Crystal record: Ta4Hf3VC6 (P1)

This crystal was derived from Ta2V2C3 (C2/m) by replacing 75% of the V by Hf in an ordered pattern.

How was it computed?
Structure relaxed by r2SCAN in the program VASP. Relaxed separately: the machine-learned potential SevenNet-l3i5.

Computing times, on virtual CPUs of a shared Intel Xeon server
Method | k-points | One run
r2SCAN (VASP) | 6×6×6 | not given
r2SCAN (GPAW) | 6×6×6 | 13 min on 8 CPUs
SevenNet-l3i5 | n/a | under 1 s on 1 CPU
One run is the wall time to compute the 14-atom cell from scratch, at fixed geometry with those k-points, plus any analysis of its bands, orbitals and charges, which differs between methods.

The formation energy's elemental references include diamond-cubic C. The density of states is a broadened average over interpolated bands, and can be 20% or more from the value at the Fermi level itself.

Where are the atoms?
Triclinic, P1 (No. 1), with a = 5.459 Å, b = 6.306 Å, c = 6.332 Å, α = 60.2°, β = 73.5°, γ = 73.3°
C (0.000, 0.999, 0.001), (0.007, 0.509, 0.981), (0.493, 0.746, 0.755), (0.491, 0.255, 0.752), (0.502, 0.252, 0.243), (0.491, 0.750, 0.256)
Hf (0.743, 0.874, 0.378), (0.739, 0.380, 0.374), (0.254, 0.123, 0.622)
V (0.285, 0.609, 0.640)
Ta (0.252, 0.134, 0.107), (0.250, 0.632, 0.109), (0.744, 0.868, 0.893), (0.748, 0.369, 0.888)

What does the calculation predict?
Property | r2SCAN | SevenNet-l3i5
Formation energy (eV/atom) | −0.834 | −0.709
Volume per atom (Å³) | 12.75 | 12.89
Bulk modulus (GPa) | n/a | 222
Density of states within 0.4 eV of E_F (states/eV per atom) | 0.35 | n/a

It has no band gap in r2SCAN, and the states at the Fermi level are mainly V d, Ta d and Hf d.

What is known of its stability?
At 0 K, SevenNet-l3i5 finds no imaginary vibration in a supercell of 28 atoms. Its r2SCAN energy of mixing from Ta2V2C3 and Ta2Hf2C3 in the C2/m structure is +32 meV/atom.